Computed properties of Hg2PbSe2Te (Immm)

Hg2PbSe2Te was modelled from Cd2ZnSe2Te (Immm; itself made from CdSe by substitution) by replacing Cd by Hg, then replacing Zn by Pb.

Structure relaxed by PBEsol in the program Quantum ESPRESSO. Relaxed separately: the machine-learned potential PET-MAD-S 1.6.

Computing times, on virtual CPUs of a shared server
Method | k-points | One run
PBEsol (Quantum ESPRESSO) | 10×10×10 | 3.4 min on 8 CPUs
PET-MAD-S 1.6 | n/a | under 1 s on 1 CPU
One run is the wall time to compute the 6-atom cell from scratch, at fixed geometry with those k-points, plus any analysis of its bands, orbitals and charges, which differs between methods.

A machine-learned potential finds that this structure, once disturbed, distorts and gains at least 66 meV per atom. The density of states is a broadened average over interpolated bands, and can be 20% or more from the value at the Fermi level itself.

data_Hg2PbSe2Te
_symmetry_space_group_name_H-M 'Immm'
_symmetry_Int_Tables_number 71
_cell_length_a 4.114
_cell_length_b 6.243
_cell_length_c 12.295
_cell_angle_alpha 90
_cell_angle_beta 90
_cell_angle_gamma 90
loop_
_atom_site_label
_atom_site_fract_x
_atom_site_fract_y
_atom_site_fract_z
Pb1 0 0 0
Se1 0.5 0 0.1753
Hg1 0 0 0.3262
Te1 0 0.5 0

Property | PBEsol | PET-MAD-S 1.6
Formation energy (eV/atom) | −0.188 | −0.255
Volume per atom (Å³) | 26.31 | 27.70
Bulk modulus (GPa) | n/a | 49
Density of states at E_F (states/eV per atom) | 0.33 | n/a
Highest phonon at Γ (cm⁻¹) | n/a | 142

It has no band gap in PBEsol, and the states at the Fermi level are mainly Se p and Te p.

At 0 K, local-orbital WC in the program SIESTA finds a vibration that is very soft or unstable.